Relaxed structures: AlSiP

In AlSiP, one Al atom in 18 (next to 3 P and 1 Si) was replaced by Ga, In or Hg. All runs used one cell of 54 atoms, in which the atoms and the lattice relaxed.

AlSiP (P3m1), relaxed in r2SCAN+D4 (our DFT code):
{"group": "P3m1", "cell": {"a": 3.852, "c": 9.505}, "sites": [["Al", "1a", 0, 0, 0.9999], ["Al", "1c", "2/3", "1/3", 0.6668], ["P", "1b", "1/3", "2/3", 0.5817], ["P", "1c", "2/3", "1/3", 0.9135], ["Si", "1a", 0, 0, 0.2596], ["Si", "1b", "1/3", "2/3", 0.3413]]}

Ga substituting for Al (next to 3 P and 1 Si) in AlSiP (P3m1), 1 in 18, relaxed in r2SCAN (our DFT code):
{"group": "R3m", "cell": {"a": 11.588, "c": 28.58}, "sites": [["Al", "3a", 0, 0, 0.3334], ["Al", "3a", 0, 0, 0.6668], ["Al", "9b", 0.2219, 0.1109, 0.1109], ["Al", "9b", 0.2222, 0.4444, 0.1111], ["Al", "9b", 0.2222, 0.4444, 0.4445], ["Al", "18c", 0.0003, 0.3335, 0.6668], ["Ga", "3a", 0, 0, 0.9985], ["P", "9b", 0.111, 0.5555, 0.4728], ["P", "9b", 0.1111, 0.2222, 0.4728], ["P", "9b", 0.1111, 0.2222, 0.1394], ["P", "9b", 0.2214, 0.1107, 0.0286], ["P", "9b", 0.2222, 0.1111, 0.6956], ["P", "9b", 0.2222, 0.4444, 0.0288], ["Si", "3a", 0, 0, 0.2468], ["Si", "3a", 0, 0, 0.5802], ["Si", "3a", 0, 0, 0.9133], ["Si", "9b", 0.1106, 0.5553, 0.553], ["Si", "9b", 0.1111, 0.2221, 0.2196], ["Si", "9b", 0.1111, 0.2222, 0.5529], ["Si", "18c", 0.0002, 0.3334, 0.2469]]}

Ga substituting for Al (next to 3 P and 1 Si) in AlSiP (P3m1), 1 in 18, relaxed in PBEsol (our DFT code):
{"group": "R3m", "cell": {"a": 11.565, "c": 28.54}, "sites": [["Al", "3a", 0, 0, 0.3333], ["Al", "3a", 0, 0, 0.6667], ["Al", "9b", 0.2219, 0.111, 0.1109], ["Al", "9b", 0.2222, 0.4444, 0.1111], ["Al", "9b", 0.2222, 0.1111, 0.7779], ["Al", "18c", 0.0003, 0.3335, 0.6667], ["Ga", "3a", 0, 0, 0.9985], ["P", "9b", 0.111, 0.5555, 0.4729], ["P", "9b", 0.1111, 0.2222, 0.4729], ["P", "9b", 0.1111, 0.2222, 0.1395], ["P", "9b", 0.2211, 0.1105, 0.0286], ["P", "9b", 0.2222, 0.1111, 0.6956], ["P", "9b", 0.2222, 0.4444, 0.0288], ["Si", "3a", 0, 0, 0.2468], ["Si", "3a", 0, 0, 0.5802], ["Si", "3a", 0, 0, 0.9134], ["Si", "9b", 0.1106, 0.5553, 0.5531], ["Si", "9b", 0.1111, 0.2221, 0.2196], ["Si", "9b", 0.1111, 0.2222, 0.553], ["Si", "18c", 0.0003, 0.3334, 0.2469]]}

Ga substituting for Al (next to 3 P and 1 Si) in AlSiP (P3m1), 1 in 18, relaxed in r2SCAN+D4 (our DFT code):
{"group": "R3m", "cell": {"a": 11.553, "c": 28.496}, "sites": [["Al", "3a", 0, 0, 0.3332], ["Al", "3a", 0, 0, 0.6666], ["Al", "9b", 0.1109, 0.2219, 0.8891], ["Al", "9b", 0.1111, 0.5555, 0.2222], ["Al", "9b", 0.1111, 0.2222, 0.2222], ["Al", "18c", 0.0001, 0.3332, 0.9999], ["Ga", "3a", 0, 0, 0.0015], ["P", "9b", 0.1107, 0.2213, 0.9714], ["P", "9b", 0.1111, 0.5555, 0.3045], ["P", "9b", 0.1111, 0.2222, 0.3044], ["P", "9b", 0.2222, 0.4444, 0.8605], ["P", "9b", 0.2222, 0.1111, 0.5272], ["P", "9b", 0.2222, 0.1111, 0.8606], ["Si", "3a", 0, 0, 0.0866], ["Si", "3a", 0, 0, 0.4198], ["Si", "3a", 0, 0, 0.7532], ["Si", "9b", 0.222, 0.4439, 0.7803], ["Si", "9b", 0.2221, 0.1111, 0.7804], ["Si", "9b", 0.2222, 0.1111, 0.4471], ["Si", "18c", 0.0001, 0.3336, 0.0864]]}

Ga substituting for Al (next to 3 P and 1 Si) in AlSiP (P3m1), 1 in 18, relaxed in HSE06 (VASP):
{"group": "R3m", "cell": {"a": 11.57, "c": 28.533}, "sites": [["Al", "3a", 0, 0, 0.3332], ["Al", "3a", 0, 0, 0.6666], ["Al", "9b", 0.111, 0.222, 0.889], ["Al", "9b", 0.1111, 0.5555, 0.2222], ["Al", "9b", 0.1111, 0.5556, 0.8888], ["Al", "18c", 0.0001, 0.3335, 0.6666], ["Ga", "3a", 0, 0, 0.0014], ["P", "9b", 0.1109, 0.2218, 0.9713], ["P", "9b", 0.1111, 0.5555, 0.3045], ["P", "9b", 0.1111, 0.2222, 0.3044], ["P", "9b", 0.2222, 0.1111, 0.5271], ["P", "9b", 0.2222, 0.4444, 0.8604], ["P", "9b", 0.2222, 0.1111, 0.8605], ["Si", "3a", 0, 0, 0.0868], ["Si", "3a", 0, 0, 0.4199], ["Si", "3a", 0, 0, 0.7533], ["Si", "9b", 0.222, 0.444, 0.7804], ["Si", "9b", 0.2222, 0.1111, 0.7805], ["Si", "9b", 0.2222, 0.1111, 0.4471], ["Si", "18c", 0.0001, 0.3335, 0.0866]]}

In substituting for Al (next to 3 P and 1 Si) in AlSiP (P3m1), 1 in 18, relaxed in r2SCAN (our DFT code):
{"group": "R3m", "cell": {"a": 11.617, "c": 28.681}, "sites": [["Al", "3a", 0, 0, 0.3335], ["Al", "3a", 0, 0, 0.6667], ["Al", "9b", 0.2218, 0.4437, 0.7784], ["Al", "9b", 0.2221, 0.4442, 0.4444], ["Al", "9b", 0.2222, 0.4444, 0.1111], ["Al", "18c", 0.0016, 0.3335, 0.3335], ["In", "3a", 0, 0, 0.9981], ["P", "9b", 0.1111, 0.5555, 0.8063], ["P", "9b", 0.1111, 0.2221, 0.4728], ["P", "9b", 0.1111, 0.2222, 0.806], ["P", "9b", 0.2167, 0.4333, 0.6971], ["P", "9b", 0.222, 0.111, 0.6955], ["P", "9b", 0.2222, 0.4443, 0.0289], ["Si", "3a", 0, 0, 0.2469], ["Si", "3a", 0, 0, 0.5801], ["Si", "3a", 0, 0, 0.9093], ["Si", "9b", 0.1098, 0.5549, 0.5523], ["Si", "9b", 0.1111, 0.2221, 0.5528], ["Si", "9b", 0.1111, 0.5555, 0.8863], ["Si", "18c", 0, 0.3335, 0.2468]]}

In substituting for Al (next to 3 P and 1 Si) in AlSiP (P3m1), 1 in 18, relaxed in PBEsol (our DFT code):
{"group": "R3m", "cell": {"a": 11.593, "c": 28.638}, "sites": [["Al", "3a", 0, 0, 0.3334], ["Al", "3a", 0, 0, 0.6666], ["Al", "9b", 0.1104, 0.5552, 0.5549], ["Al", "9b", 0.1109, 0.5554, 0.889], ["Al", "9b", 0.111, 0.5555, 0.2223], ["Al", "18c", 0.0001, 0.3349, 0], ["In", "3a", 0, 0, 0.0018], ["P", "9b", 0.1002, 0.5501, 0.6363], ["P", "9b", 0.111, 0.5555, 0.3045], ["P", "9b", 0.111, 0.222, 0.3045], ["P", "9b", 0.2221, 0.1111, 0.5272], ["P", "9b", 0.2221, 0.1111, 0.194], ["P", "9b", 0.2222, 0.4444, 0.527], ["Si", "3a", 0, 0, 0.0906], ["Si", "3a", 0, 0, 0.4199], ["Si", "3a", 0, 0, 0.7531], ["Si", "9b", 0.2215, 0.4431, 0.781], ["Si", "9b", 0.2221, 0.1111, 0.4472], ["Si", "9b", 0.2222, 0.4444, 0.447], ["Si", "18c", 0.0002, 0.3334, 0.0865]]}

In substituting for Al (next to 3 P and 1 Si) in AlSiP (P3m1), 1 in 18, relaxed in r2SCAN+D4 (our DFT code):
{"group": "R3m", "cell": {"a": 11.582, "c": 28.597}, "sites": [["Al", "3a", 0, 0, 0.3333], ["Al", "3a", 0, 0, 0.6665], ["Al", "9b", 0.1104, 0.5552, 0.5549], ["Al", "9b", 0.1109, 0.5554, 0.889], ["Al", "9b", 0.111, 0.5555, 0.2223], ["Al", "18c", 0.0002, 0.3349, 0.9999], ["In", "3a", 0, 0, 0.0019], ["P", "9b", 0.1, 0.55, 0.6362], ["P", "9b", 0.111, 0.5555, 0.3045], ["P", "9b", 0.111, 0.222, 0.3045], ["P", "9b", 0.2221, 0.1111, 0.5273], ["P", "9b", 0.2222, 0.1111, 0.194], ["P", "9b", 0.2222, 0.4444, 0.5271], ["Si", "3a", 0, 0, 0.0907], ["Si", "3a", 0, 0, 0.4199], ["Si", "3a", 0, 0, 0.7531], ["Si", "9b", 0.2216, 0.4431, 0.7811], ["Si", "9b", 0.2221, 0.1111, 0.4472], ["Si", "9b", 0.2222, 0.4444, 0.447], ["Si", "18c", 0.0002, 0.3334, 0.0865]]}

In substituting for Al (next to 3 P and 1 Si) in AlSiP (P3m1), 1 in 18, relaxed in HSE06 (VASP):
{"group": "R3m", "cell": {"a": 11.599, "c": 28.63}, "sites": [["Al", "3a", 0, 0, 0.3334], ["Al", "3a", 0, 0, 0.6666], ["Al", "9b", 0.1103, 0.5551, 0.5549], ["Al", "9b", 0.1109, 0.5554, 0.8889], ["Al", "9b", 0.111, 0.5555, 0.2222], ["Al", "18c", 0.0002, 0.335, 0.9999], ["In", "3a", 0, 0, 0.0016], ["P", "9b", 0.1, 0.55, 0.6362], ["P", "9b", 0.111, 0.5555, 0.3045], ["P", "9b", 0.111, 0.222, 0.3044], ["P", "9b", 0.2221, 0.1111, 0.5271], ["P", "9b", 0.2221, 0.1111, 0.1939], ["P", "9b", 0.2222, 0.4444, 0.527], ["Si", "3a", 0, 0, 0.0906], ["Si", "3a", 0, 0, 0.42], ["Si", "3a", 0, 0, 0.7532], ["Si", "9b", 0.2216, 0.4433, 0.7811], ["Si", "9b", 0.2221, 0.1111, 0.4472], ["Si", "9b", 0.2222, 0.4444, 0.4471], ["Si", "18c", 0.0002, 0.3334, 0.0866]]}

Hg substituting for Al (next to 3 P and 1 Si) in AlSiP (P3m1), 1 in 18, relaxed in r2SCAN (our DFT code):
{"group": "R3m", "cell": {"a": 11.631, "c": 28.566}, "sites": [["Al", "3a", 0, 0, 0.3327], ["Al", "3a", 0, 0, 0.6665], ["Al", "9b", 0.1106, 0.5553, 0.5559], ["Al", "9b", 0.111, 0.5555, 0.8886], ["Al", "9b", 0.111, 0.5555, 0.2224], ["Al", "18c", 0.0008, 0.3352, 0.9994], ["Hg", "3a", 0, 0, 0.0017], ["P", "9b", 0.0991, 0.5496, 0.6373], ["P", "9b", 0.111, 0.222, 0.3042], ["P", "9b", 0.1111, 0.5555, 0.3048], ["P", "9b", 0.2219, 0.111, 0.5273], ["P", "9b", 0.2221, 0.111, 0.861], ["P", "9b", 0.2222, 0.4444, 0.8604], ["Si", "3a", 0, 0, 0.0901], ["Si", "3a", 0, 0, 0.4196], ["Si", "3a", 0, 0, 0.7534], ["Si", "9b", 0.2212, 0.4424, 0.7801], ["Si", "9b", 0.222, 0.111, 0.4471], ["Si", "9b", 0.2221, 0.111, 0.7807], ["Si", "18c", 0.0004, 0.3343, 0.0863]]}

Hg substituting for Al (next to 3 P and 1 Si) in AlSiP (P3m1), 1 in 18, relaxed in PBEsol (our DFT code):
{"group": "R3m", "cell": {"a": 11.605, "c": 28.519}, "sites": [["Al", "3a", 0, 0, 0.3334], ["Al", "3a", 0, 0, 0.6672], ["Al", "9b", 0.2219, 0.4438, 0.7774], ["Al", "9b", 0.2222, 0.4444, 0.1109], ["Al", "9b", 0.2222, 0.1111, 0.7781], ["Al", "18c", 0.0019, 0.3341, 0.3338], ["Hg", "3a", 0, 0, 0.9987], ["P", "9b", 0.111, 0.2219, 0.4727], ["P", "9b", 0.111, 0.222, 0.1389], ["P", "9b", 0.111, 0.5555, 0.4731], ["P", "9b", 0.2168, 0.4335, 0.6958], ["P", "9b", 0.222, 0.111, 0.6958], ["P", "9b", 0.2222, 0.4444, 0.0285], ["Si", "3a", 0, 0, 0.2466], ["Si", "3a", 0, 0, 0.5804], ["Si", "3a", 0, 0, 0.9106], ["Si", "9b", 0.1094, 0.5547, 0.5533], ["Si", "9b", 0.111, 0.222, 0.5529], ["Si", "9b", 0.111, 0.2221, 0.2192], ["Si", "18c", 0.0009, 0.3337, 0.247]]}

Hg substituting for Al (next to 3 P and 1 Si) in AlSiP (P3m1), 1 in 18, relaxed in r2SCAN+D4 (our DFT code):
{"group": "R3m", "cell": {"a": 11.595, "c": 28.482}, "sites": [["Al", "3a", 0, 0, 0.3327], ["Al", "3a", 0, 0, 0.6665], ["Al", "9b", 0.1106, 0.5553, 0.5559], ["Al", "9b", 0.111, 0.5555, 0.8886], ["Al", "9b", 0.111, 0.5555, 0.2225], ["Al", "18c", 0.0007, 0.3352, 0.9994], ["Hg", "3a", 0, 0, 0.0016], ["P", "9b", 0.0991, 0.5496, 0.6373], ["P", "9b", 0.111, 0.222, 0.3042], ["P", "9b", 0.1111, 0.5555, 0.3048], ["P", "9b", 0.2219, 0.111, 0.5273], ["P", "9b", 0.2221, 0.111, 0.861], ["P", "9b", 0.2222, 0.4444, 0.8604], ["Si", "3a", 0, 0, 0.09], ["Si", "3a", 0, 0, 0.4196], ["Si", "3a", 0, 0, 0.7533], ["Si", "9b", 0.2212, 0.4424, 0.7801], ["Si", "9b", 0.222, 0.111, 0.4471], ["Si", "9b", 0.2221, 0.111, 0.7807], ["Si", "18c", 0.0004, 0.3343, 0.0863]]}

Hg substituting for Al (next to 3 P and 1 Si) in AlSiP (P3m1), 1 in 18, relaxed in HSE06 (VASP):
{"group": "R3m", "cell": {"a": 11.625, "c": 28.451}, "sites": [["Al", "3a", 0, 0, 0.3333], ["Al", "3a", 0, 0, 0.6673], ["Al", "9b", 0.2219, 0.4438, 0.7773], ["Al", "9b", 0.2221, 0.4441, 0.4451], ["Al", "9b", 0.2221, 0.111, 0.4442], ["Al", "18c", 0.0029, 0.3338, 0.3338], ["Hg", "3a", 0, 0, 0.001], ["P", "9b", 0.1109, 0.2218, 0.4728], ["P", "9b", 0.111, 0.222, 0.1386], ["P", "9b", 0.111, 0.222, 0.8067], ["P", "9b", 0.2153, 0.4305, 0.6953], ["P", "9b", 0.2217, 0.1109, 0.696], ["P", "9b", 0.2221, 0.111, 0.3618], ["Si", "3a", 0, 0, 0.2463], ["Si", "3a", 0, 0, 0.5803], ["Si", "3a", 0, 0, 0.9089], ["Si", "9b", 0.1076, 0.5538, 0.5538], ["Si", "9b", 0.1109, 0.2217, 0.2189], ["Si", "9b", 0.1109, 0.2218, 0.5529], ["Si", "18c", 0.0019, 0.3339, 0.2469]]}
